Relaxed structures: BiAlO3

The crystal structure of BiAlO3 at 2.5 GPa was changed from R3c to P1, R-3m or R3m. The composition was held, and the atoms and the lattice relaxed at 2.5 GPa within each structure's symmetry.

BiAlO3 (Pm-3m), at 2.5 GPa, relaxed in PBE (VASP):
{"group": "Pm-3m", "cell": {"a": 3.777}, "sites": [["Al", "1b", 0.5, 0.5, 0.5], ["Bi", "1a", 0, 0, 0], ["O", "3c", 0, 0.5, 0.5]]}

BiAlO3 (R3m), at 2.5 GPa, relaxed in PBE (VASP):
{"group": "R3m", "cell": {"a": 5.388, "c": 6.745}, "sites": [["Al", "3a", 0, 0, 0.949], ["Bi", "3a", 0, 0, 0.5035], ["O", "9b", 0.0105, 0.5053, 0.4249]]}
